Relaxed structures: Zr2Si

In Zr2Si, every Si atom was replaced by Ni or Ga. Each began in the structure of Zr2Si, and the atoms and the lattice relaxed within its symmetry.

Zr2Ni (I4/mcm), relaxed in LDA (CP2K):
{"group": "I4/mcm", "cell": {"a": 6.362, "c": 5.06}, "sites": [["Ni", "4a", 0, 0, 0.25], ["Zr", "8h", 0.1627, 0.3373, 0]]}

Zr2Ni (I4/mcm), held on the lattice of Zr2Si, relaxed in PBEsol (our DFT code):
{"group": "I4/mcm", "cell": {"a": 6.555, "c": 5.265}, "sites": [["Ni", "4a", 0, 0, 0.25], ["Zr", "8h", 0.1644, 0.3356, 0]]}

Zr2Ni (I4/mcm), held on the lattice of Zr2Si, relaxed in PBE (VASP):
{"group": "I4/mcm", "cell": {"a": 6.628, "c": 5.311}, "sites": [["Ni", "4a", 0, 0, 0.25], ["Zr", "8h", 0.164, 0.336, 0]]}

Zr2Ni (I4/mcm), held on the lattice of Zr2Si, relaxed in r2SCAN (our DFT code):
{"group": "I4/mcm", "cell": {"a": 6.629, "c": 5.298}, "sites": [["Ni", "4a", 0, 0, 0.25], ["Zr", "8h", 0.1649, 0.3351, 0]]}

Zr2Ni (I4/mcm), held on the lattice of Zr2Si, relaxed in LDA (CP2K):
{"group": "I4/mcm", "cell": {"a": 6.497, "c": 5.234}, "sites": [["Ni", "4a", 0, 0, 0.25], ["Zr", "8h", 0.1646, 0.3354, 0]]}
